Crystal record: Zr2TiRh3 (P4/mmm)

This crystal was built from Sc2TiRh3 (P4/mmm) by replacing Sc by Zr.

Structure relaxed by r2SCAN in our DFT code. Relaxed separately: PBEsol (our DFT code).

Computing times, on virtual CPUs of a shared AMD EPYC server
Method | k-points | One run
r2SCAN (our DFT code) | 12×12×4 | 51 s on 1 CPU
PBEsol (our DFT code) | 12×12×4 | 33 s on 1 CPU
SCAN+rVV10 (VASP) | 12×12×4 | not given
r2SCAN+SOC (our DFT code) | 12×12×4 | 68 s on 2 CPUs
HSE06 (our DFT code) | 10×10×3 | 44 s on 4 CPUs
HISS (our DFT code) | 10×10×3 | 43 s on 4 CPUs
One run is the wall time to compute the 6-atom cell from scratch, at fixed geometry with those k-points, plus any analysis of its bands, orbitals and charges, which differs between methods.

The plasma energy is the unscreened one, from the bands' slopes on the Fermi surface, which was sampled on a fine grid of its own, and not on the k-mesh. It is not the plasmon's energy, which is shifted by transitions between bands. Among metals that have been measured, Drude fits to optical data mostly come within 10% of such values for simple and noble metals. They are up to about 40% lower for transition metals and their compounds, and lower still for strongly correlated ones. The mean over directions is a root mean square, and can be far from the value in any one direction: here the values in the basal plane and along c differ by a factor of up to 1.7. The product ρλ of resistivity and mean free path follows from the Fermi surface alone, which was sampled on a fine grid of its own, and not on the k-mesh. It assumes one mean free path λ for all electrons, and gives neither ρ nor λ by itself. The smaller it is, the less resistivity a thin film's or wire's surfaces add. As a guide to real films it is rough: among metals that have been measured, fits to resistivity against thickness match it for some, and are larger for most, at times tenfold. The mean over directions is a harmonic one, and can be far from the value in any one direction: here the values in the basal plane and along c differ by a factor of up to 2.5.

Property | r2SCAN | PBEsol
Formation energy (eV/atom) | −0.799 | −0.747
Volume per atom (Å³) | 16.57 | 16.20
Drude plasma energy (mean over directions), in eV | 3.95 | 4.18
Resistivity times mean free path, ρλ (mean over directions), in 10⁻¹⁶ Ω m² | 11.7 | 10.2

It has no band gap in r2SCAN, and the states at the Fermi level are mainly Zr d and Rh d. It has none in HSE06 or HISS either.

At 0 K, PBEsol finds an imaginary vibration in a supercell of 192 atoms, which may only come from too few k-points, though PBEsol in the program VASP finds no imaginary vibration at the zone centre.

data_Zr2TiRh3
_symmetry_space_group_name_H-M 'P4/mmm'
_symmetry_Int_Tables_number 123
_cell_length_a 3.074
_cell_length_b 3.074
_cell_length_c 10.525
_cell_angle_alpha 90
_cell_angle_beta 90
_cell_angle_gamma 90
loop_
_atom_site_label
_atom_site_fract_x
_atom_site_fract_y
_atom_site_fract_z
Zr1 0 0 0.3265
Ti1 0 0 0
Rh1 0.5 0.5 0.5
Rh2 0.5 0.5 0.1427